Relaxed structures: CdP2

In CdP2, one P atom in 16 (site 2 of 2) was replaced by B, Mn or Br. All runs used one cell of 24 atoms, in which the atoms and the lattice relaxed.

B substituting for P (site 2 of 2) in CdP2 (Pna21), 1 in 16, relaxed in r2SCAN:
24
Lattice="0.1608 5.3591 5.1923 -0.0769 -5.3982 5.2347 9.7628 0.2164 0.0814" pbc="T T T"
P 3.627 0.504 0.856
P 9.729 -1.305 1.844
P 4.754 -1.041 1.881
Cd 8.271 0.676 2.636
Cd 3.295 2.51 2.764
P 1.116 -2.379 3.44
P 6.025 -0.151 3.445
B 0.923 3.004 3.482
P 0.115 1.46 4.282
P 0.072 -3.981 4.467
P 4.909 -4.034 4.542
P 4.917 1.387 4.495
Cd 1.805 4.569 4.968
Cd 6.39 -1.993 5.234
Cd 1.546 -0.502 5.162
Cd 6.491 3.326 5.277
P 8.596 -2.874 6.129
P 3.724 0.452 6.088
P 8.751 2.464 6.08
P 0.253 -1.75 7.086
P 4.863 -1.092 7.1
Cd 8.432 0.675 7.92
Cd 3.555 2.269 7.892
P 6.155 -0.243 8.681

B substituting for P (site 2 of 2) in CdP2 (Pna21), 1 in 16, relaxed in PBEsol:
24
Lattice="0.1715 5.301 5.1275 -0.0712 -5.3556 5.1853 9.697 0.2203 0.096" pbc="T T T"
P 3.581 0.522 0.872
P 9.674 -1.278 1.826
P 4.72 -1.041 1.858
Cd 8.22 0.665 2.618
Cd 3.261 2.518 2.786
P 1.123 -2.354 3.411
P 6.004 -0.164 3.418
B 0.949 2.963 3.428
P 0.137 1.418 4.216
P 0.081 -3.971 4.418
P 4.87 -3.984 4.506
P 4.898 1.386 4.451
Cd 1.817 4.518 4.91
Cd 1.545 -0.508 5.124
Cd 6.353 -1.987 5.181
Cd 6.468 3.293 5.217
P 3.702 0.442 6.032
P 8.695 2.428 6.016
P 8.526 -2.859 6.086
P 0.233 -1.714 7.008
P 4.842 -1.111 7.029
Cd 8.386 0.656 7.838
Cd 3.549 2.242 7.806
P 6.137 -0.256 8.599

B substituting for P (site 2 of 2) in CdP2 (Pna21), 1 in 16, relaxed in r2SCAN+rVV10:
24
Lattice="0.1751 5.3251 5.1595 -0.0755 -5.3718 5.2095 9.736 0.2274 0.0957" pbc="T T T"
P 3.607 0.517 0.866
P 9.707 -1.284 1.843
P 4.735 -1.031 1.88
Cd 8.246 0.683 2.628
Cd 3.282 2.513 2.775
P 1.114 -2.374 3.422
P 6.013 -0.142 3.43
B 0.931 2.978 3.456
P 0.126 1.433 4.25
P 0.073 -3.976 4.443
P 4.897 -3.998 4.535
P 4.911 1.393 4.484
Cd 1.828 4.536 4.937
Cd 1.562 -0.51 5.133
Cd 6.386 -1.972 5.204
Cd 6.493 3.313 5.255
P 8.571 -2.847 6.11
P 3.721 0.447 6.064
P 8.738 2.453 6.055
P 0.255 -1.735 7.044
P 4.862 -1.095 7.071
Cd 8.419 0.668 7.884
Cd 3.562 2.256 7.857
P 6.153 -0.241 8.643

B substituting for P (site 2 of 2) in CdP2 (Pna21), 1 in 16, relaxed in HSE06:
24
Lattice="0.1462 5.3775 5.2023 -0.0825 -5.4057 5.2339 9.7756 0.2084 0.0625" pbc="T T T"
P 3.645 0.499 0.839
P 9.737 -1.319 1.828
P 4.766 -1.044 1.871
Cd 8.279 0.662 2.626
Cd 3.311 2.507 2.721
P 1.111 -2.373 3.443
P 6.022 -0.158 3.442
B 0.896 3.022 3.502
P 0.088 1.477 4.3
P 0.071 -3.978 4.469
P 4.911 -4.049 4.525
P 4.909 1.386 4.477
Cd 1.782 4.595 4.987
Cd 6.387 -2.005 5.235
Cd 1.533 -0.484 5.163
Cd 6.476 3.325 5.275
P 8.609 -2.894 6.113
P 3.723 0.467 6.079
P 8.743 2.468 6.08
P 0.261 -1.775 7.084
P 4.862 -1.074 7.09
Cd 8.43 0.679 7.925
Cd 3.537 2.286 7.89
P 6.144 -0.24 8.681

Mn substituting for P (site 2 of 2) in CdP2 (Pna21), 1 in 16, spin-polarized, relaxed in r2SCAN:
24
Lattice="0.1123 5.3849 5.0897 -0.0729 -5.5873 5.2978 9.8724 0.1703 0.039" pbc="T T T"
P 3.651 0.471 0.912
P 0.046 -1.56 1.725
P 4.802 -1.118 1.874
Cd 8.441 0.537 2.654
Cd 3.429 2.514 2.861
Mn 0.629 2.648 2.937
P 1.176 -2.513 3.404
P 6.154 -0.302 3.42
P 0.11 -4.092 4.446
P 0.061 1.141 4.535
P 5.079 1.253 4.487
P 4.895 -4.195 4.658
Cd 1.789 4.577 4.797
Cd 1.688 -0.733 5.177
Cd 6.525 3.344 5.16
Cd 6.464 -2.198 5.268
P 8.762 2.457 5.991
P 8.766 -3.023 6.136
P 3.838 0.303 6.051
P 9.713 -1.2 6.85
P 4.948 -1.238 7.12
Cd 3.599 2.165 7.807
Cd 8.302 0.739 7.859
P 6.166 -0.333 8.718

Mn substituting for P (site 2 of 2) in CdP2 (Pna21), 1 in 16, spin-polarized, relaxed in PBEsol:
24
Lattice="0.0459 5.3174 5.0687 -0.0927 -5.4411 5.1967 9.8117 0.1248 -0.0428" pbc="T T T"
P 3.57 0.391 0.801
P 0.051 -1.437 1.703
P 4.769 -1.143 1.788
Cd 8.345 0.535 2.58
Cd 3.334 2.402 2.686
Mn 0.621 2.489 2.793
P 6.095 -0.302 3.338
P 1.172 -2.404 3.371
P 4.987 1.272 4.345
P 0.126 -3.98 4.444
P 4.844 -4.102 4.519
P -0.001 1.255 4.53
Cd 1.669 4.348 4.618
Cd 1.634 -0.635 5.101
Cd 6.415 3.271 5.088
Cd 6.403 -2.152 5.175
P 3.768 0.354 5.935
P 8.62 2.448 5.947
P 8.713 -2.917 6.013
P 9.685 -1.096 6.787
P 4.863 -1.211 6.974
Cd 3.474 2.161 7.697
Cd 8.192 0.764 7.799
P 6.068 -0.301 8.572

Mn substituting for P (site 2 of 2) in CdP2 (Pna21), 1 in 16, spin-polarized, relaxed in r2SCAN+rVV10:
24
Lattice="0.1222 5.3608 5.0415 -0.0719 -5.5669 5.2524 9.8352 0.1785 0.0492" pbc="T T T"
P 3.612 0.476 0.923
P 0.06 -1.543 1.694
P 4.776 -1.112 1.867
Cd 8.41 0.54 2.629
Cd 3.409 2.507 2.859
Mn 0.628 2.62 2.881
P 1.173 -2.507 3.371
P 6.141 -0.299 3.395
P 0.113 -4.091 4.401
P 0.088 1.116 4.486
P 5.072 1.256 4.461
P 4.87 -4.161 4.646
Cd 1.806 4.534 4.709
Cd 1.703 -0.755 5.146
Cd 6.517 3.339 5.117
Cd 6.452 -2.18 5.231
P 8.749 2.462 5.927
P 3.828 0.299 6.011
P 8.735 -3.011 6.098
P 9.658 -1.173 6.802
P 4.936 -1.239 7.078
Cd 3.599 2.161 7.749
Cd 8.255 0.772 7.792
P 6.151 -0.318 8.658

Br substituting for P (site 2 of 2) in CdP2 (Pna21), 1 in 16, relaxed in r2SCAN:
24
Lattice="0.0501 5.3338 5.3041 -0.0317 -5.3224 5.2919 10.2691 0.0748 0.017" pbc="T T T"
P 3.904 0.385 0.83
P 10.175 -1.423 1.824
P 5.018 -1.175 1.847
Cd 3.915 2.241 2.608
Cd 8.761 0.655 2.672
P 1.17 -2.393 3.402
P 6.387 -0.294 3.353
Br 1.639 3.003 3.647
P 5.078 -4.06 4.478
P 5.32 1.228 4.481
P 0.019 -3.847 4.552
P 9.792 0.792 5.052
Cd 6.709 -2.126 5.161
Cd 1.874 -0.643 5.195
Cd 6.697 3.258 5.347
Cd 1.624 4.945 5.523
P 8.981 -2.775 6.074
P 4.03 0.364 6.053
P 8.904 2.39 6.279
P 9.962 -0.875 6.564
P 5.248 -1.12 7.078
Cd 3.545 2.146 7.91
Cd 8.619 0.662 8.212
P 6.331 -0.241 8.798

Br substituting for P (site 2 of 2) in CdP2 (Pna21), 1 in 16, relaxed in PBEsol:
24
Lattice="0.0595 5.293 5.2544 -0.0341 -5.283 5.2436 10.1668 0.0863 0.0237" pbc="T T T"
P 3.856 0.398 0.833
P 10.072 -1.386 1.803
P 4.976 -1.17 1.835
Cd 8.67 0.659 2.638
Cd 3.847 2.236 2.598
P 6.345 -0.288 3.339
P 1.169 -2.361 3.378
Br 1.561 2.968 3.6
P 5.032 -4.006 4.44
P 5.268 1.248 4.443
P 0.02 -3.834 4.507
P 9.72 0.781 4.982
Cd 6.643 -2.102 5.127
Cd 1.871 -0.633 5.141
Cd 6.648 3.242 5.302
Cd 1.629 4.896 5.454
P 8.886 -2.759 6.038
P 3.979 0.386 6.014
P 8.826 2.369 6.222
P 9.884 -0.865 6.521
P 5.191 -1.118 7.018
Cd 3.522 2.147 7.849
Cd 8.545 0.667 8.134
P 6.291 -0.243 8.727

Br substituting for P (site 2 of 2) in CdP2 (Pna21), 1 in 16, relaxed in r2SCAN+rVV10:
24
Lattice="0.0557 5.3082 5.2696 -0.0372 -5.2996 5.2604 10.2294 0.0854 0.0169" pbc="T T T"
P 3.883 0.388 0.82
P 10.131 -1.399 1.814
P 4.996 -1.171 1.834
Cd 3.886 2.239 2.588
Cd 8.724 0.669 2.652
P 6.37 -0.287 3.326
P 1.163 -2.385 3.383
Br 1.61 2.959 3.63
P 5.306 1.238 4.447
P 5.054 -4.025 4.452
P 0.018 -3.837 4.534
P 9.753 0.787 5.022
Cd 6.691 -2.109 5.129
Cd 1.875 -0.634 5.147
Cd 6.684 3.255 5.306
Cd 1.629 4.911 5.482
P 4.012 0.373 6.008
P 8.948 -2.753 6.054
P 8.871 2.389 6.242
P 9.941 -0.863 6.545
P 5.222 -1.114 7.03
Cd 3.527 2.14 7.857
Cd 8.584 0.668 8.17
P 6.307 -0.232 8.739

Br substituting for P (site 2 of 2) in CdP2 (Pna21), 1 in 16, relaxed in HSE06:
24
Lattice="0.0463 5.3376 5.316 -0.0259 -5.3244 5.3019 10.2781 0.0655 0.019" pbc="T T T"
P 3.917 0.386 0.838
P 10.193 -1.439 1.824
P 5.032 -1.174 1.854
Cd 3.912 2.242 2.627
Cd 8.769 0.635 2.679
P 1.171 -2.385 3.409
P 6.384 -0.3 3.371
Br 1.635 3.027 3.641
P 5.086 -4.075 4.487
P 5.313 1.218 4.498
P 0.018 -3.839 4.551
P 9.807 0.785 5.057
Cd 6.708 -2.135 5.179
Cd 1.874 -0.634 5.211
Cd 6.702 3.241 5.367
Cd 1.625 4.957 5.523
P 8.992 -2.784 6.073
P 4.038 0.359 6.078
P 8.921 2.373 6.296
P 9.967 -0.885 6.563
P 5.256 -1.122 7.101
Cd 3.551 2.152 7.934
Cd 8.631 0.644 8.219
P 6.336 -0.252 8.824
